Crystal record: Sn2PBr (R-3m)

This crystal was modelled from Pb2PBr (R-3m; itself made from PbSe by substitution) by replacing Pb by Sn.

How was it computed?
Structure relaxed by PBEsol in the program Quantum ESPRESSO. Relaxed separately: the machine-learned potential PET-OMAD-S and PW91 (VASP).

Computing times, on virtual CPUs of a shared server
Method | k-points | One run
PBEsol (Quantum ESPRESSO) | 9×9×9 | 1.7 min on 8 CPUs
PW91 (VASP) | 9×9×9 | not given
rSCAN (GPAW) | 9×9×9 | not given
HSE06 (VASP) | 5×5×5 | not given
PET-OMAD-S | n/a | 1.2 s on 1 CPU
One run is the wall time to compute the 4-atom cell from scratch, at fixed geometry with those k-points, plus any analysis of its bands, orbitals and charges, which differs between methods.

The formation energy's elemental references include the Br2 molecule and orthorhombic P.

What does the calculation predict?
Formation energy (eV/atom): PBEsol gives −0.334, PET-OMAD-S gives −0.319, PW91 gives −0.304
Volume per atom (Å³): PBEsol gives 26.25, PET-OMAD-S gives 26.27, PW91 gives 27.92
Bulk modulus (GPa): PET-OMAD-S gives 43

It has no band gap in PBEsol.

What is known of its stability?
At 0 K, PET-OMAD-S finds no imaginary vibration in a supercell of 16 atoms.

Where are the atoms?
data_Sn2PBr
_symmetry_space_group_name_H-M 'R-3m'
_symmetry_Int_Tables_number 166
_cell_length_a 4.098
_cell_length_b 4.098
_cell_length_c 21.66
_cell_angle_alpha 90
_cell_angle_beta 90
_cell_angle_gamma 120
loop_
_atom_site_label
_atom_site_fract_x
_atom_site_fract_y
_atom_site_fract_z
P1 0 0 0.5
Br1 0 0 0
Sn1 0 0 0.235

Sn has 3 Br at 3.18 and 3 P at 2.79 Å.